Computed properties of Hf3ZrCP3 (Amm2)

This crystal was modelled from Hf4CN3 (Cmmm; itself made from HfN by substitution) by replacing 25% of the Hf by Zr in an ordered pattern, then replacing N by P.

The geometry is from PBE (420 eV cutoff) under symmetry constraints. Values from the machine-learned potential PET-OMAD-S follow a separate relaxation.

Computing times, on virtual CPUs of a shared Intel Xeon (Granite Rapids) server
Method | k-points | One run
PBE | 7×7×11 | 2.4 min on 2 CPUs
r2SCAN | 7×7×11 | 5 min on 1 CPU
PET-OMAD-S | n/a | under 1 s on 1 CPU
One run is the wall time to compute the 8-atom cell from scratch, at fixed geometry with those k-points, plus any analysis of its bands, orbitals and charges, which differs between methods.

The density of states is a broadened average over interpolated bands, and can be 20% or more from the value at the Fermi level itself. The formation energy's elemental references include diamond-cubic C and orthorhombic P.

data_Hf3ZrCP3
_symmetry_space_group_name_H-M 'Amm2'
_symmetry_Int_Tables_number 38
_cell_length_a 3.573
_cell_length_b 7.33
_cell_length_c 10.261
_cell_angle_alpha 90
_cell_angle_beta 90
_cell_angle_gamma 90
loop_
_atom_site_label
_atom_site_fract_x
_atom_site_fract_y
_atom_site_fract_z
C1 0 0 0.9979
P1 0 0 0.5018
P2 0.5 0.2522 0.2495
Zr1 0 0 0.2308
Hf1 0.5 0.2794 0.4997
Hf2 0 0 0.7711

At 0 K, PET-OMAD-S finds no imaginary vibration in a supercell of 64 atoms.

Property | Method and value
Formation energy (eV/atom) | PBE gives −1.151, PET-OMAD-S gives −1.223
Volume per atom (Å³) | PBE gives 16.80, PET-OMAD-S gives 16.23
Bulk modulus (GPa) | PET-OMAD-S gives 158
Density of states at E_F (states/eV per atom) | PBE gives 0.34

It has no band gap in PBE, and the states at the Fermi level are mainly Hf d and Zr d.